Crystal record: Pt4GeSi3 (R3m)

Pt4GeSi3 was built from Co4GeSi3 (R3; itself made from CoSi by substitution) by replacing Co by Pt.

We optimised the atoms and lattice with plane-wave PBEsol in VASP, keeping the symmetry. For comparison we relaxed it with the machine-learned potential MACE-MPA-0.

Computing times, on virtual CPUs of a shared server
Method | k-points | One run
PBEsol (VASP) | 8×8×8 | 2.6 min on 1 CPU
MACE-MPA-0 | n/a | under 1 s on 1 CPU
One run is the wall time to compute the 8-atom cell from scratch, at fixed geometry with those k-points, plus any analysis of its bands, orbitals and charges, which differs between methods.

An atom moved by 1.2 Å as the cell relaxed, so its bonds may not be those that it was built with. A machine-learned potential finds that this structure, once disturbed, distorts and gains at least 57 meV per atom. The density of states is a broadened average over interpolated bands, and can be 20% or more from the value at the Fermi level itself.

Formation energy (eV/atom): PBEsol gives −0.536, MACE-MPA-0 gives −0.457
Volume per atom (Å³): PBEsol gives 15.01, MACE-MPA-0 gives 15.34
Density of states at E_F (states/eV per atom): PBEsol gives 0.21

It has no band gap in PBEsol.

At 0 K, MACE-MPA-0 finds it unstable, with imaginary vibration at the zone centre (down to 67i cm⁻¹).

The crystal is trigonal, R3m (No. 160, hexagonal axes), with a = 6.957 Å, c = 8.594 Å. Its sites are Si 9b (0.0586, 0.5293, 0.236); Pt 9b (0.1413, 0.2826, 0.071), 3a (0, 0, 0.785); Ge 3a (0, 0, 0.295).